Crystal record: YSc2AlN4 (P4mm)

YSc2AlN4 was built from YSc2InN4 (P4mm; itself made from ScN by substitution) by replacing In by Al.

We optimised the atoms and lattice with plane-wave PBE in VASP, keeping the symmetry. For comparison we relaxed it with the machine-learned potential MACE-MPA-0.

Computing times, on virtual CPUs of a shared server
Method | k-points | One run
PBE (VASP) | 8×8×3 | 2.1 min on 1 CPU
MACE-MPA-0 | n/a | under 1 s on 1 CPU
One run is the wall time to compute the 8-atom cell from scratch, at fixed geometry with those k-points, plus any analysis of its bands, orbitals and charges, which differs between methods.

A machine-learned potential finds that this structure, once disturbed, distorts and gains at least 23 meV per atom.

data_YSc2AlN4
_symmetry_space_group_name_H-M 'P4mm'
_symmetry_Int_Tables_number 99
_cell_length_a 3.209
_cell_length_b 3.209
_cell_length_c 9.272
_cell_angle_alpha 90
_cell_angle_beta 90
_cell_angle_gamma 90
loop_
_atom_site_label
_atom_site_fract_x
_atom_site_fract_y
_atom_site_fract_z
N1 0 0 0.7372
N2 0.5 0.5 0.5107
N3 0 0 0.233
N4 0.5 0.5 0.9844
Sc1 0 0 0.9958
Sc2 0.5 0.5 0.7509
Y1 0.5 0.5 0.2598
Al1 0 0 0.5283

Y has 6 N at 2.28 to 2.55 Å; Sc has 6 N at 2.16 to 2.40 Å; Al has 5 N at 1.94 to 2.27 Å.

Property | PBE | MACE-MPA-0
Band gap (eV) | 0.43 | n/a
Formation energy (eV/atom) | −1.502 | −1.524
Volume per atom (Å³) | 11.93 | 12.02
Harmonic-mean electron mass (m_e) | 0.233 | n/a
Harmonic-mean hole mass (m_e) | 0.55 | n/a
Highest TO phonon at Γ (cm⁻¹) | 656 | 658

In PBE the gap is direct; the valence edge is mainly N p; the conduction edge is mainly Sc d. PBEsol in the program GPAW has no result, as it didn't converge within the allowed steps.

At 0 K, PBE finds it unstable, with imaginary vibration at the zone centre (down to 224i cm⁻¹).